Relaxed structures: Cd7STe6

One point defect at a time was put into Cd7STe6: Cd vacancy (site 5 of 7); Te vacancy (site 3 of 6); Te vacancy (site 5 of 6). The perfect cell has 42 atoms. Its lattice was held, and the atoms relaxed.

A neutral Cd vacancy (site 5 of 7) in Cd7STe6 (R3m), 42-atom cell, relaxed in r2SCAN:
41
Lattice="6.8534 3.9568 0 0 7.9136 0 0 -2.6379 26.1283" pbc="T T T"
Cd 2.286 3.957 0.114
Cd 6.852 3.957 0.114
Cd 4.569 7.916 0.11
Te 2.284 1.319 1.128
Te 0 5.276 1.128
Te 4.569 5.278 1.128
Cd 2.294 1.315 3.993
Cd 4.569 5.29 3.993
Cd 6.844 9.229 3.993
Te 0.007 2.636 4.984
Te 4.569 2.649 4.983
Te 2.277 6.593 4.984
Cd 4.569 2.554 7.892
Cd 2.36 6.641 7.893
Cd 6.778 6.641 7.893
S 0 0.003 8.414
S 2.285 3.96 8.414
S 4.569 7.917 8.44
Cd 2.285 3.956 10.986
Cd 6.853 3.956 10.986
Te 2.477 1.207 11.794
Te 4.569 5.497 11.796
Te 6.661 9.121 11.794
Cd 2.278 1.321 14.578
Cd 0.006 5.278 14.578
Cd 4.569 5.266 14.58
Te 0.001 2.636 15.663
Te 4.569 2.636 15.664
Te 2.284 6.593 15.663
Cd 0.006 2.632 18.491
Cd 4.569 2.643 18.491
Cd 2.278 6.589 18.491
Te 0 -0.002 19.533
Te 2.285 3.955 19.533
Te 4.569 7.911 19.515
Cd 0.001 -0.002 22.371
Cd 2.284 3.955 22.371
Cd 4.569 7.913 22.356
Te 2.287 1.316 23.392
Te 4.569 5.277 23.39
Te 6.851 9.23 23.392

A neutral Cd vacancy (site 5 of 7) in Cd7STe6 (R3m), 42-atom cell, relaxed in PBEsol:
41
Lattice="6.7847 3.9172 0 0 7.8343 0 0 -2.6114 25.8618" pbc="T T T"
Cd 2.263 3.917 0.113
Cd 6.783 3.917 0.113
Cd 4.523 7.837 0.111
Te 2.261 1.306 1.124
Te 0.001 5.223 1.124
Te 4.523 5.226 1.125
Cd 2.269 1.303 3.961
Cd 4.523 5.235 3.961
Cd 6.778 9.138 3.961
Te 4.523 2.619 4.948
Te 0.005 2.611 4.951
Te 2.257 6.529 4.951
Cd 4.523 2.527 7.829
Cd 2.337 6.574 7.831
Cd 6.709 6.574 7.831
S 0 0.002 8.338
S 2.262 3.919 8.338
S 4.523 7.838 8.421
Cd 2.264 3.915 10.899
Cd 6.783 3.915 10.899
Te 2.494 1.169 11.65
Te 4.523 5.492 11.651
Te 6.552 9.003 11.65
Cd 2.258 1.306 14.408
Cd 0.004 5.223 14.408
Cd 4.523 5.215 14.409
Te 0.003 2.607 15.486
Te 4.523 2.612 15.487
Te 2.259 6.525 15.486
Cd 0.007 2.605 18.286
Cd 4.523 2.619 18.287
Cd 2.254 6.523 18.286
Te 0 -0.002 19.325
Te 2.261 3.916 19.325
Te 4.523 7.833 19.304
Cd 0.001 -0.001 22.137
Cd 2.261 3.916 22.137
Cd 4.523 7.834 22.118
Te 2.265 1.303 23.152
Te 4.523 5.226 23.151
Te 6.781 9.138 23.152

A neutral Te vacancy (site 3 of 6) in Cd7STe6 (R3m), 42-atom cell, relaxed in r2SCAN:
41
Lattice="6.8534 3.9568 0 0 7.9136 0 0 -2.6379 26.1283" pbc="T T T"
Cd 0.011 0.073 0.035
Cd 2.284 4.059 0.022
Cd 4.558 7.987 0.035
Te 2.284 1.409 1.066
Te 4.576 5.347 1.072
Te 6.846 9.304 1.072
Cd 2.284 1.317 3.912
Cd 4.571 5.275 3.91
Cd 6.852 9.232 3.91
Te 0 2.634 4.942
Te 4.569 2.634 4.942
Te 2.284 6.581 4.944
Cd 0.013 2.557 7.789
Cd 4.556 2.557 7.789
Cd 2.284 6.491 7.794
S 0.017 -0.081 8.415
S 4.552 7.833 8.415
S 2.284 3.831 8.5
Cd 0.105 -0.052 10.955
Cd 4.464 7.862 10.955
Cd 2.284 3.63 11.073
Te 0.01 5.155 11.874
Te 4.559 5.155 11.874
Te 2.284 1.088 12.325
Cd 5.056 4.997 14.594
Cd 6.366 8.954 14.594
Cd 2.284 0.423 15.443
Te 0.138 2.588 15.8
Te 4.43 2.588 15.8
Cd 2.284 6.944 17.885
Cd 4.61 2.857 18.669
Cd 6.812 6.813 18.669
Te 2.284 4.348 19.312
Te 0.11 0.169 19.497
Te 4.459 8.083 19.497
Cd 2.284 4.194 22.173
Cd 0.037 0.147 22.332
Cd 4.532 8.06 22.332
Te 2.284 1.552 23.309
Te 4.573 5.412 23.323
Te 6.85 9.369 23.323

A neutral Te vacancy (site 3 of 6) in Cd7STe6 (R3m), 42-atom cell, relaxed in PBEsol:
41
Lattice="6.7847 3.9172 0 0 7.8343 0 0 -2.6114 25.8618" pbc="T T T"
Cd 0.011 0.067 0.032
Cd 2.262 4.013 0.017
Cd 4.513 7.901 0.032
Te 2.262 1.391 1.051
Te 4.531 5.289 1.058
Te 6.777 9.206 1.058
Cd 2.262 1.309 3.871
Cd 4.525 5.228 3.87
Cd 6.783 9.145 3.87
Te 0 2.614 4.893
Te 4.523 2.614 4.893
Te 2.262 6.522 4.894
Cd 0.012 2.542 7.718
Cd 4.511 2.542 7.718
Cd 2.262 6.434 7.723
S 0.016 -0.07 8.331
S 4.507 7.764 8.331
S 2.262 3.804 8.419
Cd 0.102 -0.042 10.852
Cd 4.421 7.792 10.852
Cd 2.262 3.605 10.971
Te 0.01 5.113 11.761
Te 4.513 5.113 11.761
Te 2.262 1.085 12.221
Cd 5.002 4.954 14.462
Cd 6.306 8.871 14.462
Cd 2.262 0.406 15.26
Te 0.168 2.553 15.64
Te 4.355 2.553 15.64
Cd 2.262 6.866 17.695
Cd 4.563 2.823 18.47
Cd 6.745 6.74 18.47
Te 2.262 4.308 19.109
Te 0.116 0.157 19.288
Te 4.407 7.991 19.288
Cd 2.262 4.145 21.942
Cd 0.04 0.131 22.097
Cd 4.483 7.965 22.097
Te 2.262 1.529 23.064
Te 4.53 5.344 23.08
Te 6.778 9.262 23.08

A neutral Te vacancy (site 5 of 6) in Cd7STe6 (R3m), 42-atom cell, relaxed in r2SCAN:
41
Lattice="6.8534 3.9568 0 0 7.9136 0 0 -2.6379 26.1283" pbc="T T T"
Cd 0.124 7.854 0.109
Cd 4.445 7.854 0.109
Cd 2.284 3.582 0.275
Te 0.006 5.137 1.016
Te 4.563 5.137 1.016
Te 2.284 8.968 1.518
Cd 5.077 4.965 3.724
Cd 6.346 8.922 3.724
Cd 2.284 8.261 4.82
Te 0.155 2.563 4.932
Te 4.414 2.563 4.932
Cd 2.284 6.856 7.288
Cd 4.631 2.878 7.769
Cd 6.792 6.835 7.769
S 2.284 4.233 8.181
S 6.835 4.198 8.309
S 4.587 8.154 8.309
Cd 2.284 4.203 10.741
Cd 0.022 0.172 10.853
Cd 4.547 8.086 10.853
Te 2.284 1.551 11.828
Te 0.001 5.443 11.854
Te 4.568 5.443 11.854
Cd 2.284 1.43 14.668
Cd 0.012 5.371 14.691
Cd 4.557 5.371 14.691
Te 4.573 2.727 15.711
Te 2.284 6.701 15.717
Te 6.85 6.684 15.711
Cd 0 2.649 18.547
Cd 4.569 2.649 18.547
Cd 2.284 6.603 18.56
Te 2.284 3.952 19.585
Te 6.853 3.966 19.581
Te 4.57 7.923 19.581
Cd 0.022 -0.064 22.418
Cd 2.284 3.839 22.427
Cd 4.547 7.85 22.418
Te 0.011 5.198 23.413
Te 4.558 5.198 23.413
Te 2.284 1.211 23.528

A neutral Te vacancy (site 5 of 6) in Cd7STe6 (R3m), 42-atom cell, relaxed in PBEsol:
41
Lattice="6.7847 3.9172 0 0 7.8343 0 0 -2.6114 25.8618" pbc="T T T"
Cd 0.124 7.794 0.122
Cd 4.399 7.794 0.122
Cd 2.262 3.559 0.288
Te 0.007 5.102 1.007
Te 4.516 5.102 1.007
Te 2.262 8.889 1.538
Cd 5.029 4.926 3.697
Cd 6.279 8.843 3.697
Cd 2.262 8.128 4.73
Te 0.196 2.533 4.866
Te 4.327 2.533 4.866
Cd 2.262 6.79 7.23
Cd 4.582 2.844 7.667
Cd 6.726 6.761 7.667
S 2.262 4.188 8.086
S 6.775 4.143 8.206
S 4.533 8.06 8.206
Cd 2.262 4.142 10.625
Cd 0.022 0.153 10.732
Cd 4.501 7.987 10.732
Te 2.262 1.519 11.704
Te 4.525 5.372 11.729
Te 6.783 9.289 11.729
Cd 2.262 1.406 14.517
Cd 0.011 5.308 14.539
Cd 4.512 5.308 14.539
Te 4.527 2.692 15.551
Te 2.262 6.626 15.558
Te 6.781 6.609 15.551
Cd 0 2.628 18.361
Cd 4.523 2.628 18.361
Cd 2.262 6.542 18.375
Te 2.262 3.918 19.392
Te 6.784 3.933 19.386
Te 4.524 7.85 19.386
Cd 0.021 -0.045 22.197
Cd 2.262 3.816 22.208
Cd 4.502 7.79 22.197
Te 0.012 5.164 23.185
Te 4.511 5.164 23.185
Te 2.262 1.214 23.302
